Relaxed structures: YZrGe

The outermost plane of Y on both faces of a (100) film of YZrGe was replaced by La, Tb or Dy. The film has 12 atoms in its cell. They relaxed, at the in-plane lattice that an earlier step gave it.

A (100) film of YZrGe, about 8 Å thick (on the ordered crystal's own axes), relaxed in PBEsol:
12
Lattice="4.1331 0 0 0 7.8555 0 0 0 19.2021" pbc="T T F"
Zr 2.067 0.262 6.484
Y 0 5.107 6.576
Ge 0 2.112 6.708
Ge 2.067 5.879 8.412
Zr 0 0.023 8.573
Y 2.067 2.786 8.688
Y 0 5.069 10.514
Zr 2.067 7.833 10.629
Ge 0 1.977 10.79
Ge 2.067 5.744 12.494
Y 2.067 2.749 12.626
Zr 0 7.593 12.718

A (100) film of YZrGe, about 8 Å thick (on the ordered crystal's own axes), with La for the outermost Y, relaxed in PBEsol:
12
Lattice="4.1331 0 0 0 7.8555 0 0 0 19.2343" pbc="T T F"
La 0 5.105 6.369
Zr 2.067 0.245 6.525
Ge 0 2.057 6.698
Ge 2.067 5.876 8.421
Zr 0 0.017 8.613
Y 2.067 2.788 8.682
Y 0 5.068 10.552
Zr 2.067 7.839 10.621
Ge 0 1.979 10.814
Ge 2.067 5.798 12.536
Zr 0 7.61 12.709
La 2.067 2.751 12.865

A (100) film of YZrGe, about 8 Å thick (on the ordered crystal's own axes), with Tb for the outermost Y, spin-polarized, relaxed in PBEsol:
12
Lattice="4.1331 0 0 0 7.8555 0 0 0 19.2343" pbc="T T F"
Zr 2.067 0.253 6.494
Tb 0 5.111 6.533
Ge 0 2.081 6.701
Ge 2.067 5.879 8.429
Zr 0 0.014 8.598
Y 2.067 2.778 8.688
Y 0 5.077 10.546
Zr 2.067 7.841 10.636
Ge 0 1.977 10.806
Ge 2.067 5.774 12.533
Tb 2.067 2.745 12.701
Zr 0 7.602 12.74

A (100) film of YZrGe, about 8 Å thick (on the ordered crystal's own axes), with Dy for the outermost Y, spin-polarized, relaxed in PBEsol:
12
Lattice="4.1331 0 0 0 7.8555 0 0 0 19.2343" pbc="T T F"
Zr 2.067 0.261 6.493
Dy 0 5.099 6.516
Ge 0 2.069 6.695
Ge 2.067 5.878 8.432
Zr 0 0.014 8.601
Y 2.067 2.776 8.687
Y 0 5.08 10.547
Zr 2.067 7.842 10.633
Ge 0 1.978 10.802
Ge 2.067 5.787 12.539
Dy 2.067 2.757 12.719
Zr 0 7.595 12.741
